Relaxed structures: In4AlAs5

In In4AlAs5, every As atom was replaced by N, P or Sb. Each began in the structure of In4AlAs5, and the atoms and the lattice relaxed within its symmetry.

In4AlN5 (R3m), relaxed in PBEsol (VASP):
{"group": "R3m", "cell": {"a": 3.438, "c": 42.427}, "sites": [["Al", "3a", 0, 0, 0.0492], ["In", "3a", 0, 0, 0.2511], ["In", "3a", 0, 0, 0.4462], ["In", "3a", 0, 0, 0.6534], ["In", "3a", 0, 0, 0.8487], ["N", "3a", 0, 0, 0.0052], ["N", "3a", 0, 0, 0.2005], ["N", "3a", 0, 0, 0.3947], ["N", "3a", 0, 0, 0.6029], ["N", "3a", 0, 0, 0.7981]]}

In4AlP5 (R3m), held on the lattice of In4AlAs5, relaxed in PBEsol (VASP):
{"group": "R3m", "cell": {"a": 4.248, "c": 52.04}, "sites": [["Al", "3a", 0, 0, 0.9504], ["In", "3a", 0, 0, 0.1506], ["In", "3a", 0, 0, 0.3479], ["In", "3a", 0, 0, 0.5521], ["In", "3a", 0, 0, 0.7492], ["P", "3a", 0, 0, 0.2013], ["P", "3a", 0, 0, 0.3985], ["P", "3a", 0, 0, 0.6031], ["P", "3a", 0, 0, 0.7999], ["P", "3a", 0, 0, 0.9971]]}
